Relaxed structures: YCI

Sheets with different numbers of (001) layers were taken from layered YCI, stacked as in the bulk. Each sheet stands free in vacuum, and its atoms and in-plane lattice relaxed.

YCI (C2/m), relaxed in LDA (SIESTA):
{"group": "C2/m", "cell": {"a": 7.133, "b": 3.8, "c": 10.265, "beta": 93.84}, "sites": [["C", "4i", 0.0787, 0.5, 0.9669], ["I", "4i", 0.1748, 0, 0.6644], ["Y", "4i", 0.1411, 0, 0.1336]]}

A sheet of YCI (C2/m), 1 layer, relaxed in LDA (SIESTA):
6
Lattice="3.8025 0 0 -1.9012 3.5672 0 0 0 19.9505" pbc="T T F"
I 1.901 2.095 6.542
Y 0 0.917 8.607
C 0 2.981 9.642
C 1.901 0.587 10.309
Y 1.901 2.65 11.344
I 0 1.472 13.409

A sheet of YCI (C2/m), 2 layers, relaxed in LDA (SIESTA):
12
Lattice="3.8023 0 0 -1.9012 3.5675 0 0 0 30.3155" pbc="T T F"
I 1.901 2.077 6.606
Y 0 0.899 8.671
C 0 2.963 9.706
C 1.901 0.569 10.373
Y 1.901 2.632 11.408
I 0 1.456 13.475
I 1.901 2.799 16.841
Y 0 1.623 18.907
C 1.901 0.119 19.942
C 1.901 1.292 20.61
Y 1.901 3.356 21.645
I 0 2.178 23.709
